Relaxed structures: MgMn2S4

In MgMn2S4, every S atom was replaced by O or Se. Each began in the structure of MgMn2S4, and the atoms and the lattice relaxed within its symmetry.

MgMn2O4 (Fd-3m), spin-polarized, unstable to distortion according to a learned potential, relaxed in LDA (VASP):
{"group": "Fd-3m", "origin": 2, "cell": {"a": 8.088}, "sites": [["Mg", "8b", 0.125, 0.125, 0.625], ["Mn", "16c", 0, 0, 0], ["O", "32e", 0.0118, 0.0118, 0.2382]]}

MgMn2Se4 (Fd-3m), held on the lattice of MgMn2S4, spin-polarized, relaxed in LDA (VASP):
{"group": "Fd-3m", "origin": 2, "cell": {"a": 9.758}, "sites": [["Mg", "8b", 0.125, 0.125, 0.625], ["Mn", "16c", 0, 0, 0], ["Se", "32e", 0.0124, 0.0124, 0.2376]]}
